Relaxed structures: BaAu2Sn

In BaAu2Sn, one Sn atom in 8 was replaced by Ge, In or Pb. All runs used one cell of 32 atoms, in which the atoms and the lattice relaxed.

BaAu2Sn (P63/mmc), relaxed in HSE06:
{"group": "P6_3/mmc", "cell": {"a": 4.8, "c": 11.281}, "sites": [["Au", "4f", "1/3", "2/3", 0.0577], ["Ba", "2d", "1/3", "2/3", 0.75], ["Sn", "2a", 0, 0, 0]]}

Ge substituting for Sn in BaAu2Sn (P63/mmc), 1 in 8, relaxed in r2SCAN:
{"group": "P-3m1", "cell": {"a": 9.515, "c": 11.29}, "sites": [["Au", "2d", "1/3", "2/3", 0.0642], ["Au", "2d", "1/3", "2/3", 0.4356], ["Au", "6i", 0.1618, 0.3235, 0.9415], ["Au", "6i", 0.167, 0.3339, 0.5651], ["Ba", "2d", "1/3", "2/3", 0.753], ["Ba", "6i", 0.166, 0.332, 0.2501], ["Ge", "1a", 0, 0, 0], ["Sn", "1b", 0, 0, 0.5], ["Sn", "3e", 0, 0.5, 0], ["Sn", "3f", 0, 0.5, 0.5]]}

Ge substituting for Sn in BaAu2Sn (P63/mmc), 1 in 8, relaxed in PBEsol:
{"group": "P-3m1", "cell": {"a": 9.45, "c": 11.043}, "sites": [["Au", "2d", "1/3", "2/3", 0.0628], ["Au", "2d", "1/3", "2/3", 0.4367], ["Au", "6i", 0.1619, 0.3238, 0.9424], ["Au", "6i", 0.1669, 0.3338, 0.5641], ["Ba", "2d", "1/3", "2/3", 0.7525], ["Ba", "6i", 0.1661, 0.3321, 0.2503], ["Ge", "1a", 0, 0, 0], ["Sn", "1b", 0, 0, 0.5], ["Sn", "3e", 0, 0.5, 0], ["Sn", "3f", 0, 0.5, 0.5]]}

Ge substituting for Sn in BaAu2Sn (P63/mmc), 1 in 8, relaxed in HSE06:
{"group": "P-3m1", "cell": {"a": 9.554, "c": 11.301}, "sites": [["Au", "2d", "1/3", "2/3", 0.0582], ["Au", "2d", "1/3", "2/3", 0.441], ["Au", "6i", 0.1623, 0.3245, 0.9456], ["Au", "6i", 0.1668, 0.3336, 0.5598], ["Ba", "2d", "1/3", "2/3", 0.7513], ["Ba", "6i", 0.1662, 0.3324, 0.2506], ["Ge", "1a", 0, 0, 0], ["Sn", "1b", 0, 0, 0.5], ["Sn", "3e", 0, 0.5, 0], ["Sn", "3f", 0, 0.5, 0.5]]}

In substituting for Sn in BaAu2Sn (P63/mmc), 1 in 8, relaxed in r2SCAN:
{"group": "P-3m1", "cell": {"a": 9.558, "c": 11.275}, "sites": [["Au", "2d", "1/3", "2/3", 0.0588], ["Au", "2d", "1/3", "2/3", 0.4356], ["Au", "6i", 0.1655, 0.331, 0.9414], ["Au", "6i", 0.1666, 0.3331, 0.5651], ["Ba", "2d", "1/3", "2/3", 0.7495], ["Ba", "6i", 0.1678, 0.3355, 0.2517], ["In", "1a", 0, 0, 0], ["Sn", "1b", 0, 0, 0.5], ["Sn", "3e", 0, 0.5, 0], ["Sn", "3f", 0, 0.5, 0.5]]}

In substituting for Sn in BaAu2Sn (P63/mmc), 1 in 8, relaxed in PBEsol:
{"group": "P-3m1", "cell": {"a": 9.485, "c": 11.031}, "sites": [["Au", "2d", "1/3", "2/3", 0.0597], ["Au", "2d", "1/3", "2/3", 0.4359], ["Au", "6i", 0.1658, 0.3316, 0.942], ["Au", "6i", 0.1666, 0.3332, 0.5644], ["Ba", "2d", "1/3", "2/3", 0.7496], ["Ba", "6i", 0.1676, 0.3351, 0.2515], ["In", "1a", 0, 0, 0], ["Sn", "1b", 0, 0, 0.5], ["Sn", "3e", 0, 0.5, 0], ["Sn", "3f", 0, 0.5, 0.5]]}

In substituting for Sn in BaAu2Sn (P63/mmc), 1 in 8, relaxed in HSE06:
{"group": "P-3m1", "cell": {"a": 9.594, "c": 11.294}, "sites": [["Au", "2d", "1/3", "2/3", 0.0547], ["Au", "2d", "1/3", "2/3", 0.4401], ["Au", "6i", 0.1659, 0.3317, 0.9456], ["Au", "6i", 0.1666, 0.3332, 0.5597], ["Ba", "2d", "1/3", "2/3", 0.7487], ["Ba", "6i", 0.168, 0.3359, 0.2524], ["In", "1a", 0, 0, 0], ["Sn", "1b", 0, 0, 0.5], ["Sn", "3e", 0, 0.5, 0], ["Sn", "3f", 0, 0.5, 0.5]]}

Pb substituting for Sn in BaAu2Sn (P63/mmc), 1 in 8, relaxed in r2SCAN:
{"group": "P-3m1", "cell": {"a": 9.594, "c": 11.269}, "sites": [["Au", "2d", "1/3", "2/3", 0.0644], ["Au", "2d", "1/3", "2/3", 0.4366], ["Au", "6i", 0.1664, 0.3328, 0.5612], ["Au", "6i", 0.1714, 0.3429, 0.9317], ["Ba", "2d", "1/3", "2/3", 0.7463], ["Ba", "6i", 0.1671, 0.3341, 0.2496], ["Pb", "1a", 0, 0, 0], ["Sn", "1b", 0, 0, 0.5], ["Sn", "3e", 0, 0.5, 0], ["Sn", "3f", 0, 0.5, 0.5]]}

Pb substituting for Sn in BaAu2Sn (P63/mmc), 1 in 8, relaxed in PBEsol:
{"group": "P-3m1", "cell": {"a": 9.522, "c": 11.008}, "sites": [["Au", "2d", "1/3", "2/3", 0.064], ["Au", "2d", "1/3", "2/3", 0.4371], ["Au", "6i", 0.1665, 0.333, 0.5609], ["Au", "6i", 0.171, 0.3421, 0.9331], ["Ba", "2d", "1/3", "2/3", 0.7469], ["Ba", "6i", 0.167, 0.334, 0.2496], ["Pb", "1a", 0, 0, 0], ["Sn", "1b", 0, 0, 0.5], ["Sn", "3e", 0, 0.5, 0], ["Sn", "3f", 0, 0.5, 0.5]]}

Pb substituting for Sn in BaAu2Sn (P63/mmc), 1 in 8, relaxed in HSE06:
{"group": "P-3m1", "cell": {"a": 9.63, "c": 11.285}, "sites": [["Au", "2d", "1/3", "2/3", 0.0602], ["Au", "2d", "1/3", "2/3", 0.4426], ["Au", "6i", 0.1665, 0.3331, 0.5556], ["Au", "6i", 0.1712, 0.3424, 0.937], ["Ba", "2d", "1/3", "2/3", 0.7474], ["Ba", "6i", 0.167, 0.334, 0.2493], ["Pb", "1a", 0, 0, 0], ["Sn", "1b", 0, 0, 0.5], ["Sn", "3e", 0, 0.5, 0], ["Sn", "3f", 0, 0.5, 0.5]]}
